Relaxed structures from a DFT study of interstitial H in GaP (F-43m)

They can include metastable forms, forms that only their symmetry keeps from distorting, and reference structures, such as a clean host or a free molecule. Many lattices were held, and may come from another functional.

A supercell with the defect (32 Ga, 1 H and 32 P atoms, charge +1), relaxed in r2SCAN:
65
Lattice="0 10.9335 0 -10.9335 0 0 0 0 10.9335" pbc="T T T"
Ga -5.474 0.007 0.008
Ga -2.778 2.777 0.018
Ga -5.459 5.458 0.009
Ga -0.008 5.473 0.008
Ga -8.129 8.128 0.037
Ga -0.337 0.335 0.337
P -9.546 1.419 1.419
P -4.111 1.375 1.375
P -6.837 4.102 1.368
P -1.374 4.113 1.375
P -9.572 6.836 1.372
P -4.101 6.838 1.368
P -1.418 9.547 1.419
P -6.835 9.574 1.372
Ga -5.477 2.741 2.743
Ga -8.2 5.468 2.737
Ga -2.742 5.476 2.743
Ga -5.47 8.199 2.736
Ga -2.778 0.016 2.779
Ga -0.017 2.778 2.779
Ga -10.917 8.201 2.759
Ga -8.202 10.916 2.759
P -6.837 1.369 4.102
P -1.374 1.375 4.112
P -9.559 4.113 4.112
P -4.102 4.104 4.103
P -6.83 6.831 4.096
P -1.368 6.838 4.102
P -9.57 9.572 4.118
P -4.111 9.56 4.111
Ga -5.459 0.007 5.46
Ga -0.008 0.007 5.475
Ga -8.2 2.735 5.47
Ga -2.742 2.741 5.477
Ga -5.467 5.466 5.468
Ga -0.008 5.458 5.46
Ga -8.194 8.193 5.458
Ga -2.736 8.199 5.47
P -9.572 1.373 6.836
P -4.101 1.369 6.838
P -6.83 4.097 6.83
P -1.368 4.102 6.838
P -9.555 6.806 6.805
P -4.095 6.831 6.83
P -6.804 9.556 6.805
P -1.372 9.574 6.835
Ga -8.129 0.035 8.129
Ga -0.038 8.128 8.13
Ga -5.47 2.735 8.201
Ga -10.917 2.758 8.202
Ga -8.194 5.457 8.194
Ga -2.736 5.468 8.201
Ga -5.458 8.192 8.194
Ga -2.759 10.916 8.202
P -9.365 9.366 9.365
P -1.418 1.419 9.547
P -6.835 1.373 9.573
P -9.57 4.119 9.571
P -4.111 4.112 9.559
P -6.804 6.805 9.555
P -1.372 6.836 9.573
P -4.118 9.571 9.571
H -10.178 10.184 10.184
Ga -8.202 2.758 10.918
Ga -2.759 8.201 10.918

A supercell with the defect (108 Ga, 1 H and 108 P atoms, charge +1), relaxed in r2SCAN:
217
Lattice="0 16.4002 0 -16.4002 0 0 0 0 16.4002" pbc="T T T"
Ga -10.925 -0.001 -0.001
Ga -5.482 0.006 0.007
Ga -8.203 2.738 0.002
Ga -2.787 2.787 0.018
Ga -10.933 5.47 0
Ga -5.481 5.481 0.007
Ga -0.006 5.482 0.007
Ga -13.665 8.201 0.001
Ga -8.197 8.197 0.002
Ga -2.738 8.203 0.002
Ga -10.909 10.909 0.004
Ga -5.47 10.932 0
Ga 0.001 10.924 0
Ga -13.587 13.586 0.033
Ga -8.201 13.665 0.002
Ga -0.341 0.338 0.341
P -15.014 1.422 1.421
P -9.567 1.368 1.368
P -4.115 1.375 1.375
P -12.302 4.1 1.367
P -6.84 4.105 1.37
P -1.375 4.116 1.375
P -15.034 6.839 1.37
P -9.569 6.835 1.368
P -4.105 6.84 1.37
P -12.3 9.566 1.368
P -6.835 9.569 1.368
P -1.368 9.567 1.368
P -15.037 12.297 1.369
P -9.567 12.3 1.368
P -4.101 12.301 1.368
P -12.297 15.037 1.369
P -6.839 15.034 1.37
P -1.423 15.012 1.423
Ga -8.203 0.002 2.738
Ga -10.933 2.734 2.734
Ga -5.481 2.745 2.745
Ga -13.666 5.474 2.733
Ga -8.205 5.47 2.738
Ga -2.745 5.481 2.745
Ga -10.933 8.2 2.736
Ga -5.471 8.205 2.738
Ga -0.002 8.203 2.738
Ga -13.664 10.928 2.741
Ga -8.201 10.933 2.736
Ga -2.734 10.932 2.734
Ga -10.929 13.664 2.741
Ga -5.475 13.665 2.734
Ga -2.787 0.017 2.787
Ga -0.018 2.787 2.787
Ga -16.38 13.664 2.759
Ga -13.665 16.38 2.758
P -12.302 1.367 4.1
P -6.84 1.369 4.105
P -1.375 1.375 4.115
P -15.027 4.124 4.124
P -9.571 4.101 4.101
P -4.105 4.105 4.105
P -12.3 6.834 4.101
P -6.836 6.836 4.102
P -1.369 6.84 4.105
P -15.035 9.567 4.103
P -9.567 9.567 4.1
P -4.101 9.57 4.101
P -12.301 12.301 4.102
P -6.835 12.299 4.101
P -1.368 12.301 4.101
P -15.036 15.035 4.12
P -9.567 15.035 4.103
P -4.124 15.026 4.125
Ga -10.933 0 5.47
Ga -5.482 0.007 5.482
Ga -0.007 0.006 5.482
Ga -13.666 2.733 5.474
Ga -8.205 2.738 5.471
Ga -2.745 2.745 5.481
Ga -10.934 5.468 5.468
Ga -5.472 5.472 5.472
Ga -0.007 5.481 5.481
Ga -13.666 8.2 5.467
Ga -8.201 8.201 5.468
Ga -2.738 8.205 5.471
Ga -10.931 10.931 5.467
Ga -5.468 10.934 5.469
Ga 0 10.932 5.47
Ga -13.661 13.661 5.478
Ga -8.2 13.666 5.467
Ga -2.734 13.665 5.475
P -15.034 1.37 6.838
P -9.569 1.368 6.835
P -4.105 1.369 6.84
P -12.299 4.101 6.834
P -6.836 4.101 6.836
P -1.369 4.105 6.84
P -15.032 6.837 6.837
P -9.567 6.833 6.833
P -4.102 6.836 6.836
P -12.298 9.564 6.83
P -6.833 9.567 6.833
P -1.368 9.569 6.835
P -15.035 12.299 6.836
P -9.565 12.298 6.831
P -4.101 12.299 6.835
P -12.299 15.035 6.836
P -6.837 15.032 6.837
P -1.37 15.034 6.839
Ga -13.665 0.002 8.201
Ga -8.197 0.003 8.197
Ga -2.737 0.002 8.203
Ga -10.933 2.736 8.2
Ga -5.47 2.738 8.205
Ga -0.001 2.738 8.203
Ga -13.666 5.467 8.199
Ga -8.201 5.468 8.201
Ga -2.737 5.47 8.205
Ga -10.932 8.199 8.199
Ga -5.468 8.201 8.201
Ga -0.002 8.197 8.197
Ga -13.664 10.928 8.195
Ga -8.199 10.932 8.199
Ga -2.736 10.933 8.201
Ga -10.928 13.664 8.195
Ga -5.467 13.666 8.2
Ga -0.001 13.665 8.201
P -12.299 1.368 9.566
P -6.834 1.368 9.569
P -1.367 1.368 9.568
P -15.034 4.103 9.567
P -9.566 4.1 9.566
P -4.101 4.101 9.571
P -12.298 6.83 9.564
P -6.833 6.833 9.567
P -1.368 6.835 9.569
P -15.029 9.555 9.555
P -9.564 9.564 9.564
P -4.1 9.567 9.567
P -12.293 12.293 9.557
P -6.83 12.298 9.565
P -1.368 12.3 9.567
P -15.033 15.033 9.565
P -9.555 15.029 9.555
P -4.103 15.035 9.568
Ga -10.909 0.004 10.909
Ga -5.47 0 10.933
Ga 0.001 -0.001 10.925
Ga -13.663 2.742 10.928
Ga -8.2 2.736 10.933
Ga -2.733 2.734 10.933
Ga -10.93 5.467 10.931
Ga -5.468 5.468 10.934
Ga 0 5.47 10.933
Ga -13.664 8.195 10.928
Ga -8.198 8.199 10.932
Ga -2.736 8.2 10.933
Ga -10.929 10.929 10.929
Ga -5.467 10.931 10.931
Ga -0.003 10.909 10.909
Ga -13.66 13.66 10.913
Ga -8.195 13.665 10.928
Ga -2.741 13.664 10.929
P -15.036 1.37 12.296
P -9.566 1.368 12.299
P -4.1 1.368 12.302
P -12.3 4.103 12.3
P -6.834 4.101 12.3
P -1.367 4.1 12.302
P -15.034 6.836 12.298
P -9.564 6.83 12.298
P -4.101 6.834 12.3
P -12.293 9.557 12.293
P -6.83 9.564 12.298
P -1.368 9.566 12.3
P -15.019 12.262 12.262
P -9.557 12.293 12.293
P -4.102 12.301 12.301
P -12.262 15.019 12.263
P -6.836 15.035 12.299
P -1.369 15.037 12.297
Ga -13.587 0.035 13.587
Ga -0.033 13.587 13.587
Ga -8.2 0.002 13.665
Ga -10.928 2.742 13.663
Ga -5.474 2.733 13.666
Ga -16.379 2.759 13.665
Ga -13.66 5.479 13.661
Ga -8.199 5.467 13.666
Ga -2.733 5.474 13.666
Ga -10.927 8.195 13.664
Ga -5.467 8.2 13.666
Ga -0.001 8.201 13.665
Ga -13.66 10.912 13.66
Ga -8.195 10.928 13.664
Ga -2.741 10.928 13.664
Ga -10.913 13.66 13.66
Ga -5.478 13.661 13.661
Ga -2.758 16.38 13.665
P -14.826 14.828 14.827
P -12.296 1.37 15.037
P -6.838 1.37 15.034
P -1.421 1.422 15.014
P -15.035 4.121 15.035
P -9.567 4.103 15.035
P -4.123 4.124 15.027
P -12.298 6.836 15.035
P -6.836 6.837 15.032
P -1.37 6.839 15.034
P -15.033 9.565 15.033
P -9.555 9.555 15.029
P -4.103 9.567 15.035
P -12.262 12.262 15.019
P -6.836 12.299 15.035
P -1.369 12.297 15.037
P -9.564 15.033 15.033
P -4.12 15.035 15.036
H -15.644 15.643 15.647
Ga -13.665 2.759 16.38
Ga -2.759 13.664 16.381

A supercell with the defect (32 Ga, 1 H and 32 P atoms, charge +1), relaxed in HSE06 with r2SCAN's correction to the forces for the k-mesh:
65
Lattice="0 10.9251 0 -10.9251 0 0 0 0 10.9251" pbc="T T T"
Ga -5.47 0.007 0.008
Ga -2.777 2.776 0.017
Ga -5.455 5.454 0.009
Ga -0.008 5.469 0.008
Ga -8.121 8.12 0.036
Ga -0.342 0.341 0.342
P -9.539 1.42 1.419
P -4.109 1.374 1.374
P -6.832 4.099 1.367
P -1.374 4.11 1.374
P -9.565 6.831 1.371
P -4.098 6.833 1.367
P -1.419 9.539 1.419
P -6.831 9.566 1.371
Ga -5.473 2.739 2.74
Ga -8.194 5.465 2.734
Ga -2.74 5.472 2.74
Ga -5.466 8.193 2.734
Ga -2.777 0.016 2.777
Ga -0.017 2.776 2.777
Ga -10.909 8.195 2.757
Ga -8.196 10.908 2.757
P -6.832 1.368 4.098
P -1.374 1.374 4.109
P -9.552 4.11 4.109
P -4.1 4.1 4.1
P -6.825 6.826 4.092
P -1.367 6.833 4.098
P -9.564 9.565 4.115
P -4.109 9.552 4.109
Ga -5.455 0.008 5.455
Ga -0.008 0.007 5.47
Ga -8.194 2.733 5.466
Ga -2.74 2.739 5.473
Ga -5.463 5.462 5.463
Ga -0.009 5.454 5.455
Ga -8.188 8.187 5.453
Ga -2.734 8.193 5.466
P -9.565 1.372 6.831
P -4.098 1.368 6.832
P -6.825 4.093 6.825
P -1.367 4.099 6.832
P -9.547 6.799 6.799
P -4.092 6.826 6.825
P -6.799 9.548 6.799
P -1.371 9.566 6.831
Ga -8.121 0.035 8.121
Ga -0.036 8.12 8.121
Ga -5.466 2.733 8.194
Ga -10.909 2.756 8.196
Ga -8.188 5.453 8.188
Ga -2.734 5.465 8.194
Ga -5.453 8.187 8.188
Ga -2.757 10.908 8.196
P -9.354 9.355 9.354
P -1.419 1.42 9.539
P -6.799 6.799 9.547
P -6.831 1.372 9.565
P -9.564 4.116 9.564
P -4.109 4.11 9.551
P -1.371 6.831 9.565
P -4.115 9.565 9.564
H -10.17 10.17 10.17
Ga -8.196 2.756 10.909
Ga -2.757 8.195 10.909

A supercell with the defect (32 Ga, 1 H and 32 P atoms, charge +1), relaxed in PBEsol with r2SCAN's correction to the forces for the k-mesh:
65
Lattice="0 10.9486 0 -10.9486 0 0 0 0 10.9486" pbc="T T T"
Ga -5.481 0.008 0.009
Ga -2.781 2.78 0.017
Ga -5.466 5.465 0.009
Ga -0.009 5.481 0.009
Ga -8.139 8.138 0.038
Ga -0.343 0.34 0.344
P -9.554 1.424 1.422
P -4.116 1.377 1.376
P -6.846 4.108 1.371
P -1.375 4.118 1.376
P -9.586 6.846 1.375
P -4.107 6.847 1.371
P -6.844 9.588 1.375
P -1.424 9.553 1.424
Ga -5.483 2.744 2.746
Ga -8.211 5.477 2.74
Ga -2.745 5.482 2.746
Ga -5.478 8.21 2.74
Ga -2.782 0.015 2.783
Ga -0.016 2.781 2.782
Ga -10.931 8.211 2.766
Ga -8.213 10.93 2.765
P -6.846 1.371 4.107
P -1.375 1.377 4.117
P -9.57 4.119 4.117
P -4.107 4.109 4.108
P -6.839 6.841 4.102
P -1.37 6.847 4.108
P -9.584 9.585 4.126
P -4.118 9.571 4.118
Ga -5.467 0.008 5.467
Ga -0.008 0.008 5.482
Ga -8.211 2.739 5.477
Ga -2.745 2.744 5.484
Ga -5.474 5.474 5.475
Ga -0.009 5.465 5.467
Ga -8.206 8.204 5.467
Ga -2.739 8.21 5.478
P -9.586 1.377 6.844
P -4.107 1.371 6.846
P -6.839 4.103 6.839
P -1.37 4.108 6.847
P -9.568 6.815 6.814
P -4.101 6.841 6.84
P -6.814 9.569 6.815
P -1.375 9.588 6.844
Ga -8.14 0.04 8.141
Ga -0.039 8.139 8.141
Ga -5.477 2.738 8.211
Ga -10.931 2.763 8.214
Ga -8.205 5.465 8.205
Ga -2.74 5.476 8.212
Ga -5.467 8.204 8.206
Ga -2.764 10.93 8.214
P -9.37 9.373 9.37
P -6.843 1.377 9.587
P -1.422 1.424 9.554
P -9.584 4.128 9.584
P -4.117 4.118 9.571
P -6.813 6.814 9.568
P -1.375 6.845 9.587
P -4.126 9.585 9.584
H -10.2 10.195 10.205
Ga -8.213 2.763 10.932
Ga -2.765 8.211 10.932
